Relaxed structures: Mg2RuGa3

In Mg2RuGa3, every Mg atom was replaced by Al, Ca or Zn. Each began in the structure of Mg2RuGa3, and the atoms and the lattice relaxed within its symmetry.

Mg2RuGa3 (R-3m), relaxed in LDA (VASP):
{"group": "R-3m", "cell": {"a": 5.171, "c": 12.281}, "sites": [["Ga", "9d", 0, 0.5, 0.5], ["Mg", "6c", 0, 0, 0.3694], ["Ru", "3a", 0, 0, 0]]}

Al2RuGa3 (R-3m), unstable to distortion according to a learned potential, relaxed in LDA (VASP):
{"group": "R-3m", "cell": {"a": 5.105, "c": 12.029}, "sites": [["Al", "6c", 0, 0, 0.3704], ["Ga", "9d", 0, 0.5, 0.5], ["Ru", "3a", 0, 0, 0]]}

Al2RuGa3 (R-3m), unstable to distortion according to a learned potential, relaxed in r2SCAN (our DFT code):
{"group": "R-3m", "cell": {"a": 5.133, "c": 12.136}, "sites": [["Al", "6c", 0, 0, 0.3703], ["Ga", "9d", 0, 0.5, 0.5], ["Ru", "3a", 0, 0, 0]]}

Ca2RuGa3 (R-3m), relaxed in LDA (VASP):
{"group": "R-3m", "cell": {"a": 5.4, "c": 12.709}, "sites": [["Ca", "6c", 0, 0, 0.3721], ["Ga", "9d", 0, 0.5, 0.5], ["Ru", "3a", 0, 0, 0]]}

Zn2RuGa3 (R-3m), unstable to distortion according to a learned potential, relaxed in LDA (VASP):
{"group": "R-3m", "cell": {"a": 5.167, "c": 11.669}, "sites": [["Ga", "9d", 0, 0.5, 0.5], ["Ru", "3a", 0, 0, 0], ["Zn", "6c", 0, 0, 0.3728]]}

Zn2RuGa3 (R-3m), unstable to distortion according to a learned potential, relaxed in r2SCAN (our DFT code):
{"group": "R-3m", "cell": {"a": 5.237, "c": 11.783}, "sites": [["Ga", "9d", 0, 0.5, 0.5], ["Ru", "3a", 0, 0, 0], ["Zn", "6c", 0, 0, 0.3731]]}

Al2RuGa3 (R-3m), held on the lattice of Mg2RuGa3, relaxed in PBEsol (our DFT code):
{"group": "R-3m", "cell": {"a": 5.231, "c": 12.367}, "sites": [["Al", "6c", 0, 0, 0.369], ["Ga", "9d", 0, 0.5, 0.5], ["Ru", "3a", 0, 0, 0]]}

Al2RuGa3 (R-3m), held on the lattice of Mg2RuGa3, relaxed in LDA (VASP):
{"group": "R-3m", "cell": {"a": 5.171, "c": 12.282}, "sites": [["Al", "6c", 0, 0, 0.3686], ["Ga", "9d", 0, 0.5, 0.5], ["Ru", "3a", 0, 0, 0]]}

Al2RuGa3 (R-3m), held on the lattice of Mg2RuGa3, relaxed in r2SCAN (our DFT code):
{"group": "R-3m", "cell": {"a": 5.235, "c": 12.425}, "sites": [["Al", "6c", 0, 0, 0.3684], ["Ga", "9d", 0, 0.5, 0.5], ["Ru", "3a", 0, 0, 0]]}
